Relaxed structures: SnSSe

In SnSSe, every Sn atom was replaced by Ge, Zr or Pt. Each began in the structure of SnSSe, and the atoms and the lattice relaxed within its symmetry.

SnSSe (P3m1), relaxed in PBE+D3(BJ) (GPAW):
{"group": "P3m1", "cell": {"a": 3.746, "c": 11.832}, "sites": [["S", "1a", 0, 0, 0.7483], ["S", "1b", "1/3", "2/3", 0.5029], ["Se", "1b", "1/3", "2/3", 0.9874], ["Se", "1c", "2/3", "1/3", 0.261], ["Sn", "1a", 0, 0, 0.1244], ["Sn", "1c", "2/3", "1/3", 0.6259]]}

PtSSe (P3m1), relaxed in PBE+D3(BJ) (GPAW):
{"group": "P3m1", "cell": {"a": 3.64, "c": 10.305}, "sites": [["Pt", "1a", 0, 0, 0.1236], ["Pt", "1c", "2/3", "1/3", 0.6269], ["S", "1a", 0, 0, 0.7417], ["S", "1b", "1/3", "2/3", 0.5115], ["Se", "1b", "1/3", "2/3", 0.9915], ["Se", "1c", "2/3", "1/3", 0.2548]]}
